Relaxed structures: Cs2BaSn2Te4

One point defect at a time was put into Cs2BaSn2Te4: Sn vacancy; Cs vacancy; H interstitial. The perfect cell has 27 atoms. Its lattice was held, and the atoms relaxed.

Cs2BaSn2Te4 (C2/m), relaxed in r2SCAN:
{"group": "C2/m", "cell": {"a": 19.643, "b": 4.566, "c": 9.799, "beta": 118.16}, "sites": [["Ba", "2a", 0, 0, 0], ["Cs", "4i", 0.1172, 0, 0.5439], ["Sn", "4i", 0.2018, 0.5, 0.0483], ["Te", "4i", 0.0501, 0.5, 0.791], ["Te", "4i", 0.1958, 0, 0.2456]]}

Cs2BaSn2Te4 (C2/m), relaxed in r2SCAN+rVV10:
{"group": "C2/m", "cell": {"a": 19.375, "b": 4.514, "c": 9.691, "beta": 118.34}, "sites": [["Ba", "2a", 0, 0, 0], ["Cs", "4i", 0.1152, 0, 0.541], ["Sn", "4i", 0.204, 0.5, 0.0511], ["Te", "4i", 0.0505, 0.5, 0.7894], ["Te", "4i", 0.1977, 0, 0.2513]]}

A neutral Sn vacancy in Cs2BaSn2Te4 (C2/m), 27-atom cell, spin-polarized, relaxed in r2SCAN:
26
Lattice="4.5685 0 -8.669 -9.8212 6.849 0.0633 9.8212 6.849 -0.0633" pbc="T T T"
Ba 4.354 4.631 -8.639
Ba 4.354 9.067 -8.639
Ba -5.146 6.849 -8.536
Sn -1.484 4.316 -8.311
Sn 8.209 6.849 -8.331
Sn -1.484 9.382 -8.311
Te 2.618 2.22 -6.819
Te 2.618 11.478 -6.819
Te -2.227 6.849 -6.71
Te 7.237 4.656 -6.595
Te 2.738 6.849 -6.631
Te 7.237 9.042 -6.595
Cs 0.212 4.55 -4.741
Cs 10.047 6.849 -4.732
Cs 0.212 9.148 -4.741
Cs 4.3 4.638 -3.984
Cs 4.3 9.06 -3.984
Cs -5.184 6.849 -3.522
Te -2.775 4.184 -2.197
Te -2.775 9.514 -2.197
Te 7.166 6.849 -2.149
Te 1.875 2.35 -1.804
Te 1.841 6.849 -1.818
Te 1.875 11.348 -1.804
Sn 6.178 4.686 -0.486
Sn 6.178 9.012 -0.486

A neutral Sn vacancy in Cs2BaSn2Te4 (C2/m), 27-atom cell, spin-polarized, relaxed in PBEsol:
26
Lattice="4.463 0 -8.5003 -9.6095 6.7329 0.0541 9.6095 6.7329 -0.0541" pbc="T T T"
Ba 4.274 4.556 -8.47
Ba 4.274 8.91 -8.47
Ba -5.042 6.733 -8.39
Sn -1.422 4.259 -8.171
Sn -1.422 9.207 -8.171
Sn 8.044 6.733 -8.137
Te 2.575 2.192 -6.638
Te -2.182 6.733 -6.582
Te 2.575 11.273 -6.638
Te 2.615 6.733 -6.519
Te 7.082 4.545 -6.419
Te 7.082 8.92 -6.419
Cs 0.191 4.482 -4.645
Cs 9.831 6.733 -4.639
Cs 0.191 8.984 -4.645
Cs 4.203 4.582 -3.898
Cs 4.203 8.883 -3.898
Cs -5.09 6.733 -3.498
Te -2.726 4.143 -2.17
Te -2.726 9.323 -2.17
Te 7.023 6.733 -2.138
Te 1.816 2.316 -1.811
Te 1.804 6.733 -1.808
Te 1.816 11.15 -1.811
Sn 6.019 4.61 -0.453
Sn 6.019 8.856 -0.453

A neutral Sn vacancy in Cs2BaSn2Te4 (C2/m), 27-atom cell, spin-polarized, relaxed in r2SCAN+rVV10:
26
Lattice="4.5256 0 -8.5688 -9.6873 6.7707 0.0846 9.6873 6.7707 -0.0846" pbc="T T T"
Ba 4.321 4.585 -8.538
Ba 4.321 8.956 -8.538
Ba -5.059 6.771 -8.431
Sn -1.404 4.293 -8.17
Sn 8.145 6.771 -8.225
Sn -1.404 9.248 -8.17
Te 2.604 2.195 -6.711
Te 2.604 11.347 -6.711
Te -2.203 6.771 -6.551
Te 2.601 6.771 -6.615
Te 7.174 4.598 -6.48
Te 7.174 8.944 -6.48
Cs 9.94 6.771 -4.668
Cs 0.227 4.487 -4.645
Cs 0.227 9.054 -4.645
Cs 4.232 4.605 -3.975
Cs 4.232 8.936 -3.975
Cs -5.138 6.771 -3.561
Te -2.747 4.155 -2.197
Te 7.056 6.771 -2.18
Te -2.747 9.386 -2.197
Te 1.883 2.324 -1.797
Te 1.839 6.771 -1.818
Te 1.883 11.217 -1.797
Sn 6.077 4.625 -0.497
Sn 6.077 8.916 -0.497

A neutral Cs vacancy in Cs2BaSn2Te4 (C2/m), 27-atom cell, relaxed in r2SCAN:
26
Lattice="4.5685 0 -8.669 -9.8212 6.849 0.0633 9.8212 6.849 -0.0633" pbc="T T T"
Ba 4.587 4.596 -8.632
Ba 14.295 6.849 -8.621
Ba 4.587 9.102 -8.632
Sn 8.38 6.849 -8.293
Sn -1.579 4.656 -8.23
Sn -1.579 9.042 -8.23
Te 2.558 2.338 -6.891
Te 2.573 6.849 -6.868
Te 2.558 11.36 -6.891
Te 7.38 4.529 -6.574
Te 7.38 9.169 -6.574
Te -2.554 6.849 -6.453
Cs 0.211 4.591 -4.688
Cs 10.239 6.849 -4.704
Cs 0.211 9.108 -4.688
Cs 4.381 4.334 -3.982
Cs 4.381 9.364 -3.982
Te 7.043 6.849 -2.171
Te -2.68 4.627 -2.134
Te -2.68 9.071 -2.134
Te 1.841 2.26 -1.753
Te 1.988 6.849 -1.81
Te 1.841 11.438 -1.753
Sn 6.08 4.468 -0.509
Sn -3.722 6.849 -0.487
Sn 6.08 9.231 -0.509

A neutral Cs vacancy in Cs2BaSn2Te4 (C2/m), 27-atom cell, relaxed in PBEsol:
26
Lattice="4.463 0 -8.5003 -9.6095 6.7329 0.0541 9.6095 6.7329 -0.0541" pbc="T T T"
Ba 4.48 4.521 -8.465
Ba 4.48 8.945 -8.465
Ba 13.984 6.733 -8.449
Sn -1.529 4.576 -8.068
Sn 8.226 6.733 -8.135
Sn -1.529 8.89 -8.068
Te 2.5 2.297 -6.723
Te 2.509 6.733 -6.702
Te 2.5 11.169 -6.723
Te 7.221 4.463 -6.406
Te 7.221 9.003 -6.406
Te -2.508 6.733 -6.284
Cs 0.214 4.512 -4.601
Cs 10.017 6.733 -4.604
Cs 0.214 8.954 -4.601
Cs 4.271 4.278 -3.902
Cs 4.271 9.187 -3.902
Te 6.882 6.733 -2.156
Te -2.628 4.542 -2.139
Te -2.628 8.924 -2.139
Te 1.799 2.223 -1.751
Te 1.945 6.733 -1.814
Te 1.799 11.243 -1.751
Sn 5.922 4.388 -0.492
Sn -3.668 6.733 -0.484
Sn 5.922 9.077 -0.492

A neutral Cs vacancy in Cs2BaSn2Te4 (C2/m), 27-atom cell, relaxed in r2SCAN+rVV10:
26
Lattice="4.5256 0 -8.5688 -9.6873 6.7707 0.0846 9.6873 6.7707 -0.0846" pbc="T T T"
Ba 14.129 6.771 -8.551
Ba 4.541 4.541 -8.543
Ba 4.541 9 -8.543
Sn 8.312 6.771 -8.185
Sn -1.513 4.601 -8.089
Sn -1.513 8.94 -8.089
Te 2.531 2.305 -6.796
Te 2.549 6.771 -6.77
Te 2.531 11.236 -6.796
Te 7.298 4.491 -6.459
Te 7.298 9.051 -6.459
Te -2.506 6.771 -6.301
Cs 10.111 6.771 -4.655
Cs 0.244 4.534 -4.604
Cs 0.244 9.008 -4.604
Cs 4.303 4.317 -3.97
Cs 4.303 9.224 -3.97
Te -2.667 4.577 -2.151
Te 6.943 6.771 -2.21
Te -2.667 8.964 -2.151
Te 1.853 2.231 -1.756
Te 1.982 6.771 -1.812
Te 1.853 11.311 -1.756
Sn 5.971 4.42 -0.535
Sn -3.704 6.771 -0.484
Sn 5.971 9.122 -0.535

A neutral H interstitial in Cs2BaSn2Te4 (C2/m), 27-atom cell, relaxed in r2SCAN:
28
Lattice="4.5685 0 -8.669 -9.8212 6.849 0.0633 9.8212 6.849 -0.0633" pbc="T T T"
Sn -1.531 4.535 -8.292
Sn 8.305 6.849 -8.262
Sn -1.531 9.163 -8.292
Te 2.645 2.291 -6.888
Te 2.645 11.407 -6.888
Te 2.579 6.849 -6.766
Te 7.259 4.509 -6.629
Te -2.512 6.849 -6.581
Te 7.259 9.189 -6.629
Cs 0.176 4.561 -4.782
Cs 9.987 6.849 -4.785
Cs 0.176 9.137 -4.782
Cs 4.311 4.591 -4.058
Cs 4.311 9.108 -4.058
Cs -5.408 6.849 -3.899
Te -2.723 4.183 -2.257
Te -2.723 9.515 -2.257
Te 7.028 6.849 -2.19
Te 1.891 2.299 -1.884
Te 2.048 6.849 -1.867
Te 1.891 11.399 -1.884
H -1.197 6.849 -1.214
Sn -2.974 6.849 -0.784
Sn 6.017 4.632 -0.425
Sn 6.017 9.067 -0.425
Ba -0.005 4.628 -0.104
Ba 9.811 6.849 -0.106
Ba -0.005 9.071 -0.104

A neutral H interstitial in Cs2BaSn2Te4 (C2/m), 27-atom cell, relaxed in PBEsol:
28
Lattice="4.463 0 -8.5003 -9.6095 6.7329 0.0541 9.6095 6.7329 -0.0541" pbc="T T T"
Sn -1.458 4.492 -8.154
Sn -1.458 8.974 -8.154
Sn 8.119 6.733 -8.098
Te 2.59 2.251 -6.715
Te 2.59 11.215 -6.715
Te 2.515 6.733 -6.592
Te 7.111 4.411 -6.474
Te 7.111 9.055 -6.474
Te -2.454 6.733 -6.425
Cs 0.182 4.479 -4.686
Cs 9.775 6.733 -4.692
Cs 0.182 8.987 -4.686
Cs 4.209 4.516 -3.975
Cs 4.209 8.95 -3.975
Cs -5.302 6.733 -3.835
Te -2.662 4.11 -2.252
Te -2.662 9.355 -2.252
Te 6.869 6.733 -2.178
Te 1.852 2.261 -1.882
Te 1.977 6.733 -1.869
Te 1.852 11.205 -1.882
H -1.172 6.733 -1.179
Sn -2.981 6.733 -0.752
Sn 5.862 4.549 -0.401
Sn 5.862 8.917 -0.401
Ba -0.017 4.556 -0.099
Ba 9.601 6.733 -0.102
Ba -0.017 8.909 -0.099

A neutral H interstitial in Cs2BaSn2Te4 (C2/m), 27-atom cell, relaxed in r2SCAN+rVV10:
28
Lattice="4.5256 0 -8.5688 -9.6873 6.7707 0.0846 9.6873 6.7707 -0.0846" pbc="T T T"
Sn -1.448 4.503 -8.166
Sn 8.229 6.771 -8.16
Sn -1.448 9.039 -8.166
Te 2.609 2.264 -6.794
Te 2.609 11.277 -6.794
Te 2.548 6.771 -6.662
Te 7.193 4.45 -6.524
Te 7.193 9.092 -6.524
Te -2.453 6.771 -6.437
Cs 0.214 4.509 -4.687
Cs 9.882 6.771 -4.731
Cs 0.214 9.033 -4.687
Cs 4.243 4.538 -4.037
Cs 4.243 9.003 -4.037
Cs -5.345 6.771 -3.86
Te -2.688 4.142 -2.276
Te -2.688 9.4 -2.276
Te 6.928 6.771 -2.226
Te 1.893 2.271 -1.876
Te 2.028 6.771 -1.867
Te 1.893 11.27 -1.876
H -1.207 6.771 -1.188
Sn -2.995 6.771 -0.766
Sn 5.911 4.571 -0.461
Sn 5.911 8.971 -0.461
Ba -0.014 4.58 -0.101
Ba 9.679 6.771 -0.13
Ba -0.014 8.962 -0.101
